Relaxed structures: SnO

Biaxial strain was applied to SnO in the (001) plane. Positive strain is tensile. The atoms and the rest of the lattice relaxed, so that the only stress is the imposed one.

SnO (P4/nmm), -3% biaxial strain in the (001) plane, relaxed in PBE+D3(BJ) (VASP):
{"group": "P4/nmm", "origin": 2, "cell": {"a": 3.723, "c": 4.817}, "sites": [["O", "2a", 0.25, 0.75, 0], ["Sn", "2c", 0.25, 0.25, 0.2495]]}

SnO (P4/nmm), -3% biaxial strain in the (001) plane, relaxed in LDA (SIESTA):
{"group": "P4/nmm", "origin": 2, "cell": {"a": 3.688, "c": 4.71}, "sites": [["O", "2a", 0.25, 0.75, 0], ["Sn", "2c", 0.25, 0.25, 0.2542]]}

SnO (P4/nmm), -1.5% biaxial strain in the (001) plane, relaxed in LDA (SIESTA):
{"group": "P4/nmm", "origin": 2, "cell": {"a": 3.745, "c": 4.663}, "sites": [["O", "2a", 0.25, 0.75, 0], ["Sn", "2c", 0.25, 0.25, 0.2526]]}

SnO (P4/nmm), +1.5% biaxial strain in the (001) plane, relaxed in LDA (SIESTA):
{"group": "P4/nmm", "origin": 2, "cell": {"a": 3.859, "c": 4.554}, "sites": [["O", "2a", 0.25, 0.75, 0], ["Sn", "2c", 0.25, 0.25, 0.2493]]}

SnO (P4/nmm), +3% biaxial strain in the (001) plane, relaxed in PBE+D3(BJ) (VASP) (doubtful):
{"group": "P4/nmm", "origin": 2, "cell": {"a": 3.954, "c": 4.64}, "sites": [["O", "2a", 0.25, 0.75, 0], ["Sn", "2c", 0.25, 0.25, 0.2416]]}

SnO (P4/nmm), +3% biaxial strain in the (001) plane, relaxed in LDA (SIESTA):
{"group": "P4/nmm", "origin": 2, "cell": {"a": 3.916, "c": 4.49}, "sites": [["O", "2a", 0.25, 0.75, 0], ["Sn", "2c", 0.25, 0.25, 0.2481]]}

SnO (P4/nmm), +3% biaxial strain in the (001) plane, other dimensions held, relaxed in PBE+D3(BJ) (VASP):
{"group": "P4/nmm", "origin": 2, "cell": {"a": 3.954, "c": 4.746}, "sites": [["O", "2a", 0.25, 0.75, 0], ["Sn", "2c", 0.25, 0.25, 0.2373]]}

SnO (P4/nmm), +3% biaxial strain in the (001) plane, other dimensions held, relaxed in LDA (SIESTA):
{"group": "P4/nmm", "origin": 2, "cell": {"a": 3.916, "c": 4.612}, "sites": [["O", "2a", 0.25, 0.75, 0], ["Sn", "2c", 0.25, 0.25, 0.2429]]}
